Relaxed structures: Pt5S4Se3Te3

One point defect at a time was put into Pt5S4Se3Te3: Te-on-S antisite (site 3 of 4); Te-on-Se antisite (site 1 of 3); Te interstitial. The perfect cell has 45 atoms. Its lattice was held, and the atoms relaxed.

Pt5S4Se3Te3 (P3m1), relaxed in r2SCAN+D3(BJ):
{"group": "P3m1", "cell": {"a": 3.758, "c": 25.718}, "sites": [["Pt", "1c", "2/3", "1/3", 0.011], ["Pt", "1c", "2/3", "1/3", 0.1895], ["Pt", "1c", "2/3", "1/3", 0.4068], ["Pt", "1c", "2/3", "1/3", 0.5931], ["Pt", "1c", "2/3", "1/3", 0.7909], ["S", "1a", 0, 0, 0.0556], ["S", "1b", "1/3", "2/3", 0.1432], ["S", "1b", "1/3", "2/3", 0.5468], ["S", "1b", "1/3", "2/3", 0.7446], ["Se", "1a", 0, 0, 0.4566], ["Se", "1b", "1/3", "2/3", 0.357], ["Se", "1b", "1/3", "2/3", 0.9621], ["Te", "1a", 0, 0, 0.2457], ["Te", "1a", 0, 0, 0.6492], ["Te", "1a", 0, 0, 0.8481]]}

Pt5S4Se3Te3 (P3m1), relaxed in rVV10:
{"group": "P3m1", "cell": {"a": 3.847, "c": 25.604}, "sites": [["Pt", "1c", "2/3", "1/3", 0.0093], ["Pt", "1c", "2/3", "1/3", 0.1902], ["Pt", "1c", "2/3", "1/3", 0.4044], ["Pt", "1c", "2/3", "1/3", 0.5933], ["Pt", "1c", "2/3", "1/3", 0.794], ["S", "1a", 0, 0, 0.055], ["S", "1b", "1/3", "2/3", 0.1429], ["S", "1b", "1/3", "2/3", 0.5459], ["S", "1b", "1/3", "2/3", 0.7465], ["Se", "1a", 0, 0, 0.4555], ["Se", "1b", "1/3", "2/3", 0.3536], ["Se", "1b", "1/3", "2/3", 0.9593], ["Te", "1a", 0, 0, 0.2473], ["Te", "1a", 0, 0, 0.6506], ["Te", "1a", 0, 0, 0.8521]]}

A neutral Te-on-S antisite (site 3 of 4) in Pt5S4Se3Te3 (P3m1), 45-atom cell, relaxed in r2SCAN+D3(BJ):
{"group": "P31m", "cell": {"a": 6.509, "c": 25.718}, "sites": [["Pt", "3c", 0, 0.6582, 0.9935], ["Pt", "3c", 0, 0.6666, 0.4068], ["Pt", "3c", 0, 0.6667, 0.2102], ["Pt", "3c", 0, 0.6667, 0.5922], ["Pt", "3c", 0, 0.668, 0.807], ["S", "2b", "1/3", "2/3", 0.9487], ["S", "3c", 0, 0.3323, 0.2565], ["S", "3c", 0, 0.3331, 0.4531], ["S", "3c", 0, 0.3339, 0.8535], ["Se", "1a", 0, 0, 0.5424], ["Se", "2b", "1/3", "2/3", 0.5424], ["Se", "3c", 0, 0.3221, 0.0433], ["Se", "3c", 0, 0.3332, 0.6419], ["Te", "1a", 0, 0, 0.1535], ["Te", "1a", 0, 0, 0.3508], ["Te", "1a", 0, 0, 0.7499], ["Te", "1a", 0, 0, 0.9377], ["Te", "2b", "1/3", "2/3", 0.153], ["Te", "2b", "1/3", "2/3", 0.3507], ["Te", "2b", "1/3", "2/3", 0.7511]]}

A neutral Te-on-S antisite (site 3 of 4) in Pt5S4Se3Te3 (P3m1), 45-atom cell, relaxed in rVV10:
{"group": "P31m", "cell": {"a": 6.663, "c": 25.604}, "sites": [["Pt", "3c", 0, 0.6581, 0.9947], ["Pt", "3c", 0, 0.6666, 0.4068], ["Pt", "3c", 0, 0.6667, 0.5943], ["Pt", "3c", 0, 0.6667, 0.2077], ["Pt", "3c", 0, 0.668, 0.8062], ["S", "2b", "1/3", "2/3", 0.9489], ["S", "3c", 0, 0.3321, 0.2552], ["S", "3c", 0, 0.3331, 0.4541], ["S", "3c", 0, 0.3339, 0.8537], ["Se", "1a", 0, 0, 0.5431], ["Se", "2b", "1/3", "2/3", 0.5432], ["Se", "3c", 0, 0.3228, 0.0456], ["Se", "3c", 0, 0.3332, 0.645], ["Te", "1a", 0, 0, 0.1501], ["Te", "1a", 0, 0, 0.3496], ["Te", "1a", 0, 0, 0.7482], ["Te", "1a", 0, 0, 0.9379], ["Te", "2b", "1/3", "2/3", 0.1497], ["Te", "2b", "1/3", "2/3", 0.3496], ["Te", "2b", "1/3", "2/3", 0.7493]]}

A neutral Te-on-Se antisite (site 1 of 3) in Pt5S4Se3Te3 (P3m1), 45-atom cell, relaxed in r2SCAN+D3(BJ):
{"group": "P31m", "cell": {"a": 6.509, "c": 25.718}, "sites": [["Pt", "3c", 0, 0.3321, 0.2126], ["Pt", "3c", 0, 0.3333, 0.4086], ["Pt", "3c", 0, 0.3334, 0.5937], ["Pt", "3c", 0, 0.3334, 0.8079], ["Pt", "3c", 0, 0.3376, 0.9853], ["S", "1a", 0, 0, 0.259], ["S", "1a", 0, 0, 0.4549], ["S", "1a", 0, 0, 0.854], ["S", "2b", "1/3", "2/3", 0.2587], ["S", "2b", "1/3", "2/3", 0.4548], ["S", "2b", "1/3", "2/3", 0.8542], ["S", "3c", 0, 0.6722, 0.9403], ["Se", "1a", 0, 0, 0.6434], ["Se", "2b", "1/3", "2/3", 0.0345], ["Se", "2b", "1/3", "2/3", 0.6434], ["Se", "3c", 0, 0.6667, 0.544], ["Te", "1a", 0, 0, 0.0409], ["Te", "3c", 0, 0.6638, 0.1553], ["Te", "3c", 0, 0.6665, 0.3526], ["Te", "3c", 0, 0.6669, 0.7519]]}

A neutral Te-on-Se antisite (site 1 of 3) in Pt5S4Se3Te3 (P3m1), 45-atom cell, relaxed in rVV10:
{"group": "P31m", "cell": {"a": 6.663, "c": 25.604}, "sites": [["Pt", "3c", 0, 0.3314, 0.2091], ["Pt", "3c", 0, 0.3332, 0.4082], ["Pt", "3c", 0, 0.3334, 0.5957], ["Pt", "3c", 0, 0.3335, 0.8077], ["Pt", "3c", 0, 0.3376, 0.9876], ["S", "1a", 0, 0, 0.2567], ["S", "1a", 0, 0, 0.4554], ["S", "1a", 0, 0, 0.8548], ["S", "2b", "1/3", "2/3", 0.2564], ["S", "2b", "1/3", "2/3", 0.4554], ["S", "2b", "1/3", "2/3", 0.8549], ["S", "3c", 0, 0.6718, 0.9415], ["Se", "1a", 0, 0, 0.6464], ["Se", "2b", "1/3", "2/3", 0.0378], ["Se", "2b", "1/3", "2/3", 0.6464], ["Se", "3c", 0, 0.6667, 0.5446], ["Te", "1a", 0, 0, 0.0439], ["Te", "3c", 0, 0.6628, 0.1509], ["Te", "3c", 0, 0.6663, 0.3509], ["Te", "3c", 0, 0.6669, 0.7507]]}

A neutral Te interstitial in Pt5S4Se3Te3 (P3m1), 45-atom cell, relaxed in r2SCAN+D3(BJ) (doubtful: the cell, or its vacuum, may be too small for this result):
46
Lattice="0 -6.5088 0 5.6368 -3.2544 0 0 0 25.7183" pbc="T T T"
Pt 1.901 -7.067 0.508
Pt 0.018 -3.815 0.506
Pt 3.779 -3.778 0.463
Se 1.891 -4.906 1.68
Se 0.027 -1.656 1.68
Se 3.772 -8.219 1.839
Te 0.014 -6.257 4.192
Te 3.763 -6.266 4.18
Te 1.875 -3.002 4.191
Pt 1.888 -7.361 5.639
Pt 0 -4.107 5.639
Pt 3.762 -4.098 5.628
S 3.761 -8.461 6.826
S 1.884 -5.204 6.806
S 0.003 -1.951 6.806
Te 0 -6.467 9.038
Te 3.757 -6.468 9.033
Te 1.877 -3.212 9.038
Pt 1.878 -7.561 10.461
Pt 5.634 -7.562 10.461
Pt 3.756 -4.306 10.461
S 3.756 -8.652 11.638
S 1.877 -5.404 11.632
S 5.634 -5.404 11.632
Se 3.751 -6.696 13.751
Se 1.875 -3.441 13.76
Se 5.628 -3.441 13.76
Pt 5.63 -7.788 15.022
Pt 3.751 -4.537 15.031
Pt 1.871 -1.279 15.022
Se 1.868 -5.634 16.277
Se 5.633 -5.634 16.277
Se 3.75 -2.365 16.288
Te 3.743 -6.955 18.691
Te 1.873 -3.714 18.774
Te 5.611 -3.715 18.774
Pt 5.624 -8.052 20.155
Pt 3.741 -4.857 20.201
Pt 1.86 -1.542 20.156
S 3.74 -2.649 21.296
S 1.853 -5.898 21.419
S 5.627 -5.899 21.422
Te 3.759 -7.652 23.236
S 5.633 -9.208 24.989
S 1.934 -2.693 24.98
S 3.78 -5.991 25.136

A neutral Te interstitial in Pt5S4Se3Te3 (P3m1), 45-atom cell, relaxed in rVV10 (doubtful: the cell, or its vacuum, may be too small for this result):
46
Lattice="0 -6.6632 0 5.7705 -3.3316 0 0 0 25.6044" pbc="T T T"
Pt 1.952 -7.148 0.428
Pt 0.017 -3.819 0.424
Pt 3.872 -3.778 0.387
Se 1.927 -4.937 1.606
Se 0.041 -1.612 1.607
Se 3.861 -8.345 1.807
Te 3.856 -6.355 4.086
Te 0.01 -6.337 4.093
Te 1.931 -3.005 4.092
Pt 3.855 -4.137 5.547
Pt 1.933 -7.474 5.556
Pt 0.005 -4.143 5.557
S 1.929 -5.275 6.732
S 0.008 -1.945 6.733
S 3.852 -8.611 6.761
Te 5.769 -9.946 8.98
Te 3.846 -6.619 8.974
Te 1.922 -3.282 8.98
Pt 1.922 -7.738 10.42
Pt 5.768 -7.739 10.42
Pt 3.845 -4.407 10.421
S 3.844 -8.857 11.609
S 1.922 -5.534 11.601
S 5.767 -5.534 11.601
Se 3.837 -6.915 13.719
Se 1.915 -3.578 13.73
Se 5.759 -3.578 13.731
Pt 5.761 -8.033 15.011
Pt 3.836 -4.705 15.018
Pt 1.913 -1.369 15.011
Se 1.911 -5.83 16.282
Se 5.761 -5.83 16.283
Se 3.836 -2.484 16.292
Te 3.829 -7.21 18.651
Te 1.911 -3.891 18.752
Te 5.746 -3.892 18.752
Pt 5.752 -8.333 20.146
Pt 1.904 -1.668 20.147
Pt 3.827 -5.07 20.19
S 3.825 -2.819 21.277
S 1.904 -6.13 21.432
S 5.747 -6.132 21.435
Te 3.851 -7.816 23.13
S 5.745 -9.326 24.77
S 2.013 -2.651 24.757
S 3.873 -6.034 24.95
